MgZnIn (C2/m)

This crystal was derived from CaZnIn (C2/m) by replacing Ca by Mg.

Method
VASP relaxed the cell in PBEsol, with PBE PAW potentials (Mg, Zn, In_d), a 520 eV cutoff, Gaussian smearing of 0.1 eV. A copy was also relaxed with the machine-learned potential PET-OMAD-S.

Computing times, on virtual CPUs of a shared Intel Xeon server
Method | k-points | One run
PBEsol (VASP) | 9×9×6 | 2.2 min on 2 CPUs
PET-OMAD-S | n/a | under 1 s on 1 CPU
One run is the wall time to compute the 6-atom cell from scratch, at fixed geometry with those k-points, plus any analysis of its bands, orbitals and charges, which differs between methods.

The cell's proportions changed by 24% as it relaxed. The density of states is a broadened average over interpolated bands, and can be 20% or more from the value at the Fermi level itself.

Properties
Property | PBEsol | PET-OMAD-S
Formation energy (eV/atom) | −0.059 | −0.073
Volume per atom (Å³) | 20.38 | 20.38
Bulk modulus (GPa) | n/a | 50
Density of states at E_F (states/eV per atom) | 0.35 | n/a

It has no band gap in PBEsol.

Stability
At 0 K, PET-OMAD-S finds no imaginary vibration in a supercell of 48 atoms.

Structure
The crystal is monoclinic (C2/m). Its primitive cell in POSCAR format:
MgZnIn
1.0
4.8757 -2.1174 0.3078
4.8757 2.1174 0.3078
-4.0134 0 5.6679
Mg Zn In
2 2 2
Direct
0.0799 0.0799 0.3494
0.9201 0.9201 0.6506
0.365 0.365 0.3333
0.635 0.635 0.6667
0.325 0.325 0.9007
0.675 0.675 0.0993